Relaxed structures: PdNiCuSn

Shear strain was applied to PdNiCuSn between [001] and [010]. The strain is the decrease of the right angle between them, in hundredths of a radian. Indices refer to the conventional cell of the ordered crystal (Pmmm). On the tetragonal axes of the simpler crystal in which Ni and Cu aren't told apart, [001] is of the type <100> and [010] is of the type <100>. Only the atoms relaxed in the strained cells.

PdNiCuSn (Pmmm), relaxed in PBEsol (our DFT code):
{"group": "Pmmm", "cell": {"a": 3.741, "b": 3.768, "c": 3.962}, "sites": [["Cu", "1d", 0.5, 0, 0.5], ["Ni", "1f", 0.5, 0.5, 0], ["Pd", "1g", 0, 0.5, 0.5], ["Sn", "1a", 0, 0, 0]]}

PdNiCuSn (Pmmm), relaxed in optB86b-vdW (VASP):
{"group": "Pmmm", "cell": {"a": 3.762, "b": 3.801, "c": 4.005}, "sites": [["Cu", "1d", 0.5, 0, 0.5], ["Ni", "1f", 0.5, 0.5, 0], ["Pd", "1g", 0, 0.5, 0.5], ["Sn", "1a", 0, 0, 0]]}

PdNiCuSn (Pmmm), relaxed in r2SCAN-L (VASP):
{"group": "Pmmm", "cell": {"a": 3.783, "b": 3.807, "c": 4.024}, "sites": [["Cu", "1d", 0.5, 0, 0.5], ["Ni", "1f", 0.5, 0.5, 0], ["Pd", "1g", 0, 0.5, 0.5], ["Sn", "1a", 0, 0, 0]]}

PdNiCuSn (Pmmm), relaxed in HSE06 (our DFT code):
{"group": "Pmmm", "cell": {"a": 3.745, "b": 3.783, "c": 4.025}, "sites": [["Cu", "1g", 0, 0.5, 0.5], ["Ni", "1f", 0.5, 0.5, 0], ["Pd", "1d", 0.5, 0, 0.5], ["Sn", "1a", 0, 0, 0]]}

PdNiCuSn (Pmmm), relaxed in LDA (SIESTA):
{"group": "Pmmm", "cell": {"a": 3.695, "b": 3.732, "c": 3.955}, "sites": [["Cu", "1d", 0.5, 0, 0.5], ["Ni", "1f", 0.5, 0.5, 0], ["Pd", "1g", 0, 0.5, 0.5], ["Sn", "1a", 0, 0, 0]]}

PdNiCuSn (Pmmm), +1.2% shear strain between [001] and [010], relaxed in r2SCAN (our DFT code):
{"group": "P2/m", "cell": {"a": 3.777, "b": 3.764, "c": 3.989, "beta": 90.69}, "sites": [["Cu", "1f", 0, 0.5, 0.5], ["Ni", "1e", 0.5, 0.5, 0], ["Pd", "1g", 0.5, 0, 0.5], ["Sn", "1a", 0, 0, 0]]}

PdNiCuSn (Pmmm), +1.2% shear strain between [001] and [010], relaxed in PBEsol (our DFT code):
{"group": "P2/m", "cell": {"a": 3.768, "b": 3.741, "c": 3.962, "beta": 90.69}, "sites": [["Cu", "1f", 0, 0.5, 0.5], ["Ni", "1e", 0.5, 0.5, 0], ["Pd", "1g", 0.5, 0, 0.5], ["Sn", "1a", 0, 0, 0]]}

PdNiCuSn (Pmmm), +1.2% shear strain between [001] and [010], relaxed in optB86b-vdW (VASP):
{"group": "P2/m", "cell": {"a": 3.801, "b": 3.763, "c": 4.005, "beta": 90.69}, "sites": [["Cu", "1f", 0, 0.5, 0.5], ["Ni", "1e", 0.5, 0.5, 0], ["Pd", "1g", 0.5, 0, 0.5], ["Sn", "1a", 0, 0, 0]]}

PdNiCuSn (Pmmm), +1.2% shear strain between [001] and [010], relaxed in r2SCAN-L (VASP):
{"group": "P2/m", "cell": {"a": 3.807, "b": 3.783, "c": 4.024, "beta": 90.69}, "sites": [["Cu", "1f", 0, 0.5, 0.5], ["Ni", "1e", 0.5, 0.5, 0], ["Pd", "1g", 0.5, 0, 0.5], ["Sn", "1a", 0, 0, 0]]}

PdNiCuSn (Pmmm), +1.2% shear strain between [001] and [010], relaxed in HSE06 (our DFT code):
{"group": "P2/m", "cell": {"a": 3.745, "b": 3.783, "c": 4.025, "beta": 90.69}, "sites": [["Cu", "1f", 0, 0.5, 0.5], ["Ni", "1e", 0.5, 0.5, 0], ["Pd", "1g", 0.5, 0, 0.5], ["Sn", "1a", 0, 0, 0]]}

PdNiCuSn (Pmmm), +1.2% shear strain between [001] and [010], relaxed in LDA (SIESTA):
{"group": "P2/m", "cell": {"a": 3.732, "b": 3.695, "c": 3.955, "beta": 90.69}, "sites": [["Cu", "1f", 0, 0.5, 0.5], ["Ni", "1e", 0.5, 0.5, 0], ["Pd", "1g", 0.5, 0, 0.5], ["Sn", "1a", 0, 0, 0]]}

PdNiCuSn (Pmmm), +2.4% shear strain between [001] and [010], relaxed in r2SCAN (our DFT code):
{"group": "P2/m", "cell": {"a": 3.777, "b": 3.764, "c": 3.989, "beta": 91.38}, "sites": [["Cu", "1f", 0, 0.5, 0.5], ["Ni", "1e", 0.5, 0.5, 0], ["Pd", "1g", 0.5, 0, 0.5], ["Sn", "1a", 0, 0, 0]]}

PdNiCuSn (Pmmm), +2.4% shear strain between [001] and [010], relaxed in PBEsol (our DFT code):
{"group": "P2/m", "cell": {"a": 3.768, "b": 3.741, "c": 3.962, "beta": 91.38}, "sites": [["Cu", "1f", 0, 0.5, 0.5], ["Ni", "1e", 0.5, 0.5, 0], ["Pd", "1g", 0.5, 0, 0.5], ["Sn", "1a", 0, 0, 0]]}

PdNiCuSn (Pmmm), +2.4% shear strain between [001] and [010], relaxed in optB86b-vdW (VASP):
{"group": "P2/m", "cell": {"a": 3.801, "b": 3.763, "c": 4.005, "beta": 91.38}, "sites": [["Cu", "1f", 0, 0.5, 0.5], ["Ni", "1e", 0.5, 0.5, 0], ["Pd", "1g", 0.5, 0, 0.5], ["Sn", "1a", 0, 0, 0]]}

PdNiCuSn (Pmmm), +2.4% shear strain between [001] and [010], relaxed in r2SCAN-L (VASP):
{"group": "P2/m", "cell": {"a": 3.807, "b": 3.783, "c": 4.024, "beta": 91.38}, "sites": [["Cu", "1f", 0, 0.5, 0.5], ["Ni", "1e", 0.5, 0.5, 0], ["Pd", "1g", 0.5, 0, 0.5], ["Sn", "1a", 0, 0, 0]]}

PdNiCuSn (Pmmm), +2.4% shear strain between [001] and [010], relaxed in HSE06 (our DFT code):
{"group": "P2/m", "cell": {"a": 3.746, "b": 3.783, "c": 4.025, "beta": 91.38}, "sites": [["Cu", "1f", 0, 0.5, 0.5], ["Ni", "1e", 0.5, 0.5, 0], ["Pd", "1g", 0.5, 0, 0.5], ["Sn", "1a", 0, 0, 0]]}

PdNiCuSn (Pmmm), +2.4% shear strain between [001] and [010], relaxed in LDA (SIESTA):
{"group": "P2/m", "cell": {"a": 3.733, "b": 3.695, "c": 3.955, "beta": 91.38}, "sites": [["Cu", "1f", 0, 0.5, 0.5], ["Ni", "1e", 0.5, 0.5, 0], ["Pd", "1g", 0.5, 0, 0.5], ["Sn", "1a", 0, 0, 0]]}

PdNiCuSn (Pmmm), +3.6% shear strain between [001] and [010], relaxed in r2SCAN (our DFT code):
{"group": "P2/m", "cell": {"a": 3.778, "b": 3.764, "c": 3.989, "beta": 92.06}, "sites": [["Cu", "1f", 0, 0.5, 0.5], ["Ni", "1e", 0.5, 0.5, 0], ["Pd", "1g", 0.5, 0, 0.5], ["Sn", "1a", 0, 0, 0]]}

PdNiCuSn (Pmmm), +3.6% shear strain between [001] and [010], relaxed in PBEsol (our DFT code):
{"group": "P2/m", "cell": {"a": 3.769, "b": 3.741, "c": 3.963, "beta": 92.06}, "sites": [["Cu", "1f", 0, 0.5, 0.5], ["Ni", "1e", 0.5, 0.5, 0], ["Pd", "1g", 0.5, 0, 0.5], ["Sn", "1a", 0, 0, 0]]}

PdNiCuSn (Pmmm), +3.6% shear strain between [001] and [010], relaxed in optB86b-vdW (VASP):
{"group": "P2/m", "cell": {"a": 3.802, "b": 3.763, "c": 4.005, "beta": 92.06}, "sites": [["Cu", "1f", 0, 0.5, 0.5], ["Ni", "1e", 0.5, 0.5, 0], ["Pd", "1g", 0.5, 0, 0.5], ["Sn", "1a", 0, 0, 0]]}

PdNiCuSn (Pmmm), +3.6% shear strain between [001] and [010], relaxed in r2SCAN-L (VASP):
{"group": "P2/m", "cell": {"a": 3.807, "b": 3.783, "c": 4.024, "beta": 92.06}, "sites": [["Cu", "1f", 0, 0.5, 0.5], ["Ni", "1e", 0.5, 0.5, 0], ["Pd", "1g", 0.5, 0, 0.5], ["Sn", "1a", 0, 0, 0]]}

PdNiCuSn (Pmmm), +3.6% shear strain between [001] and [010], relaxed in HSE06 (our DFT code):
{"group": "P2/m", "cell": {"a": 3.746, "b": 3.783, "c": 4.026, "beta": 92.06}, "sites": [["Cu", "1f", 0, 0.5, 0.5], ["Ni", "1e", 0.5, 0.5, 0], ["Pd", "1g", 0.5, 0, 0.5], ["Sn", "1a", 0, 0, 0]]}

PdNiCuSn (Pmmm), +3.6% shear strain between [001] and [010], relaxed in LDA (SIESTA):
{"group": "P2/m", "cell": {"a": 3.733, "b": 3.695, "c": 3.955, "beta": 92.06}, "sites": [["Cu", "1f", 0, 0.5, 0.5], ["Ni", "1e", 0.5, 0.5, 0], ["Pd", "1g", 0.5, 0, 0.5], ["Sn", "1a", 0, 0, 0]]}
